Crystal record: K5AuAs2 (R-3m)

This crystal was built from K5AuBi2 (R-3m) by replacing Bi by As.

How was it computed?
HSE06: hybrid DFT (VASP), gave the structure
r2SCAN: meta-GGA DFT (VASP), relaxed for itself
MACE-MPA-0: machine-learned potential, relaxed for itself

Computing times, on virtual CPUs of a shared AMD EPYC server
Method | k-points | One run
HSE06 (VASP) | 2×2×2 | not given
r2SCAN (VASP) | 5×5×5 | not given
rSCAN (GPAW) | 5×5×5 | 16 min on 2 CPUs
TASK (GPAW) | 5×5×5 | 15 min on 2 CPUs
revM11 (VASP) | 3×3×3 | not given
MACE-MPA-0 | n/a | under 1 s on 1 CPU
One run is the wall time to compute the 8-atom cell from scratch, at fixed geometry with those k-points, plus any analysis of its bands, orbitals and charges, which differs between methods. Semilocal runs correct the energies, forces and stresses of HSE06 (VASP) for a coarse k-mesh, and a single run's time leaves them out.

The HSE06 k-mesh is coarse, which can put its gap about 0.1 eV off.

Where are the atoms?
Trigonal, R-3m (No. 166, hexagonal axes), with a = 5.725 Å, c = 27.350 Å
K 3a (0, 0, 0), 6c (0, 0, 0.1304), 6c (0, 0, 0.2828)
Au 3b (0, 0, 1/2)
As 6c (0, 0, 0.4088)

What does the calculation predict?
Property | Method and value
Band gap (eV) | HSE06 gives 1.38, r2SCAN gives 1.23
Formation energy (eV/atom) | HSE06 gives −0.478, r2SCAN gives −0.566, MACE-MPA-0 gives −0.432
Volume per atom (Å³) | HSE06 gives 32.35, r2SCAN gives 31.85, MACE-MPA-0 gives 32.24
Bulk modulus (GPa) | HSE06 gives 20, r2SCAN gives 21, MACE-MPA-0 gives 18
Harmonic-mean electron mass (m_e) | r2SCAN gives 0.246

In HSE06 the gap is indirect; the conduction edge is mainly As s, K s and Au d. revM11 typically makes a semiconductor's gap 4.3 eV too wide. The hybrid revM11 in the program VASP disagrees on the band gap, giving 5.40 eV. TASK in the program GPAW disagrees on the band gap, giving 2.56 eV.

What has been measured?
A sample of this composition has been made, with a cell that fits P63/mmc (Eisenmann et al., 1992).

What is known of its stability?
At 0 K, PBEsol in the program VASP finds no imaginary vibration at the zone centre.